Relaxed structures: Pd3In

In Pd3In, every In atom was replaced by Mg, Zn or Hg. Each began in the structure of Pd3In, and the atoms and the lattice relaxed within its symmetry.

Pd3In (I4/mmm), relaxed in r2SCAN-L (VASP):
{"group": "I4/mmm", "cell": {"a": 4.153, "c": 7.592}, "sites": [["In", "2b", 0, 0, 0.5], ["Pd", "2a", 0, 0, 0], ["Pd", "4d", 0, 0.5, 0.25]]}

Pd3Mg (I4/mmm), relaxed in LDA (VASP):
{"group": "I4/mmm", "cell": {"a": 3.902, "c": 7.638}, "sites": [["Mg", "2b", 0, 0, 0.5], ["Pd", "2a", 0, 0, 0], ["Pd", "4d", 0, 0.5, 0.25]]}

Pd3Mg (I4/mmm), relaxed in r2SCAN+SOC (our DFT code):
{"group": "I4/mmm", "cell": {"a": 3.967, "c": 7.747}, "sites": [["Mg", "2b", 0, 0, 0.5], ["Pd", "2a", 0, 0, 0], ["Pd", "4d", 0, 0.5, 0.25]]}

Pd3Mg (I4/mmm), relaxed in r2SCAN-L (VASP):
{"group": "I4/mmm", "cell": {"a": 3.991, "c": 7.8}, "sites": [["Mg", "2b", 0, 0, 0.5], ["Pd", "2a", 0, 0, 0], ["Pd", "4d", 0, 0.5, 0.25]]}

Pd3Mg (I4/mmm), relaxed in HSE12s (our DFT code):
{"group": "I4/mmm", "cell": {"a": 4.033, "c": 7.548}, "sites": [["Mg", "2b", 0, 0, 0.5], ["Pd", "2a", 0, 0, 0], ["Pd", "4d", 0, 0.5, 0.25]]}

Pd3Mg (I4/mmm), relaxed in HSE06 (our DFT code):
{"group": "I4/mmm", "cell": {"a": 4.034, "c": 7.552}, "sites": [["Mg", "2b", 0, 0, 0.5], ["Pd", "2a", 0, 0, 0], ["Pd", "4d", 0, 0.5, 0.25]]}

Pd3Zn (I4/mmm), relaxed in r2SCAN (our DFT code):
{"group": "I4/mmm", "cell": {"a": 3.898, "c": 7.655}, "sites": [["Pd", "2a", 0, 0, 0], ["Pd", "4d", 0, 0.5, 0.25], ["Zn", "2b", 0, 0, 0.5]]}

Pd3Zn (I4/mmm), relaxed in PBEsol (our DFT code):
{"group": "I4/mmm", "cell": {"a": 3.868, "c": 7.608}, "sites": [["Pd", "2a", 0, 0, 0], ["Pd", "4d", 0, 0.5, 0.25], ["Zn", "2b", 0, 0, 0.5]]}

Pd3Zn (I4/mmm), relaxed in LDA (VASP):
{"group": "I4/mmm", "cell": {"a": 3.834, "c": 7.549}, "sites": [["Pd", "2a", 0, 0, 0], ["Pd", "4d", 0, 0.5, 0.25], ["Zn", "2b", 0, 0, 0.5]]}

Pd3Zn (I4/mmm), relaxed in r2SCAN+SOC (our DFT code):
{"group": "I4/mmm", "cell": {"a": 3.902, "c": 7.64}, "sites": [["Pd", "2a", 0, 0, 0], ["Pd", "4d", 0, 0.5, 0.25], ["Zn", "2b", 0, 0, 0.5]]}

Pd3Zn (I4/mmm), relaxed in r2SCAN-L (VASP):
{"group": "I4/mmm", "cell": {"a": 3.933, "c": 7.699}, "sites": [["Pd", "2a", 0, 0, 0], ["Pd", "4d", 0, 0.5, 0.25], ["Zn", "2b", 0, 0, 0.5]]}

Pd3Zn (I4/mmm), relaxed in HSE12s (our DFT code):
{"group": "I4/mmm", "cell": {"a": 3.929, "c": 7.613}, "sites": [["Pd", "2a", 0, 0, 0], ["Pd", "4d", 0, 0.5, 0.25], ["Zn", "2b", 0, 0, 0.5]]}

Pd3Zn (I4/mmm), relaxed in HSE06 (our DFT code):
{"group": "I4/mmm", "cell": {"a": 3.93, "c": 7.611}, "sites": [["Pd", "2a", 0, 0, 0], ["Pd", "4d", 0, 0.5, 0.25], ["Zn", "2b", 0, 0, 0.5]]}

Pd3Hg (I4/mmm), relaxed in r2SCAN (our DFT code):
{"group": "I4/mmm", "cell": {"a": 4.011, "c": 8.014}, "sites": [["Hg", "2b", 0, 0, 0.5], ["Pd", "2a", 0, 0, 0], ["Pd", "4d", 0, 0.5, 0.25]]}

Pd3Hg (I4/mmm), relaxed in LDA (VASP):
{"group": "I4/mmm", "cell": {"a": 3.94, "c": 7.915}, "sites": [["Hg", "2b", 0, 0, 0.5], ["Pd", "2a", 0, 0, 0], ["Pd", "4d", 0, 0.5, 0.25]]}

Pd3Hg (I4/mmm), relaxed in r2SCAN+SOC (our DFT code):
{"group": "I4/mmm", "cell": {"a": 4.008, "c": 8.001}, "sites": [["Hg", "2b", 0, 0, 0.5], ["Pd", "2a", 0, 0, 0], ["Pd", "4d", 0, 0.5, 0.25]]}

Pd3Hg (I4/mmm), relaxed in r2SCAN-L (VASP):
{"group": "I4/mmm", "cell": {"a": 4.056, "c": 8.074}, "sites": [["Hg", "2b", 0, 0, 0.5], ["Pd", "2a", 0, 0, 0], ["Pd", "4d", 0, 0.5, 0.25]]}

Pd3Hg (I4/mmm), relaxed in HSE12s (our DFT code):
{"group": "I4/mmm", "cell": {"a": 4.042, "c": 7.915}, "sites": [["Hg", "2b", 0, 0, 0.5], ["Pd", "2a", 0, 0, 0], ["Pd", "4d", 0, 0.5, 0.25]]}

Pd3Hg (I4/mmm), relaxed in HSE06 (our DFT code):
{"group": "I4/mmm", "cell": {"a": 4.042, "c": 7.919}, "sites": [["Hg", "2b", 0, 0, 0.5], ["Pd", "2a", 0, 0, 0], ["Pd", "4d", 0, 0.5, 0.25]]}

Pd3Hg (I4/mmm), relaxed in vdW-DF (SIESTA):
{"group": "I4/mmm", "cell": {"a": 4.155, "c": 8.2}, "sites": [["Hg", "2b", 0, 0, 0.5], ["Pd", "2a", 0, 0, 0], ["Pd", "4d", 0, 0.5, 0.25]]}

Pd3Hg (I4/mmm), held on the lattice of Pd3In, relaxed in r2SCAN (our DFT code):
{"group": "I4/mmm", "cell": {"a": 4.124, "c": 7.522}, "sites": [["Hg", "2b", 0, 0, 0.5], ["Pd", "2a", 0, 0, 0], ["Pd", "4d", 0, 0.5, 0.25]]}

Pd3Hg (I4/mmm), held on the lattice of Pd3In, relaxed in PBEsol (our DFT code):
{"group": "I4/mmm", "cell": {"a": 4.09, "c": 7.483}, "sites": [["Hg", "2b", 0, 0, 0.5], ["Pd", "2a", 0, 0, 0], ["Pd", "4d", 0, 0.5, 0.25]]}

Pd3Hg (I4/mmm), held on the lattice of Pd3In, relaxed in LDA (VASP):
{"group": "I4/mmm", "cell": {"a": 4.059, "c": 7.415}, "sites": [["Hg", "2b", 0, 0, 0.5], ["Pd", "2a", 0, 0, 0], ["Pd", "4d", 0, 0.5, 0.25]]}

Pd3Hg (I4/mmm), held on the lattice of Pd3In, relaxed in r2SCAN+SOC (our DFT code):
{"group": "I4/mmm", "cell": {"a": 4.123, "c": 7.525}, "sites": [["Hg", "2b", 0, 0, 0.5], ["Pd", "2a", 0, 0, 0], ["Pd", "4d", 0, 0.5, 0.25]]}

Pd3Hg (I4/mmm), held on the lattice of Pd3In, relaxed in r2SCAN-L (VASP):
{"group": "I4/mmm", "cell": {"a": 4.153, "c": 7.592}, "sites": [["Hg", "2b", 0, 0, 0.5], ["Pd", "2a", 0, 0, 0], ["Pd", "4d", 0, 0.5, 0.25]]}

Pd3Hg (I4/mmm), held on the lattice of Pd3In, relaxed in HSE12s (our DFT code):
{"group": "I4/mmm", "cell": {"a": 4.146, "c": 7.434}, "sites": [["Hg", "2b", 0, 0, 0.5], ["Pd", "2a", 0, 0, 0], ["Pd", "4d", 0, 0.5, 0.25]]}

Pd3Hg (I4/mmm), held on the lattice of Pd3In, relaxed in HSE06 (our DFT code):
{"group": "I4/mmm", "cell": {"a": 4.152, "c": 7.439}, "sites": [["Hg", "2b", 0, 0, 0.5], ["Pd", "2a", 0, 0, 0], ["Pd", "4d", 0, 0.5, 0.25]]}
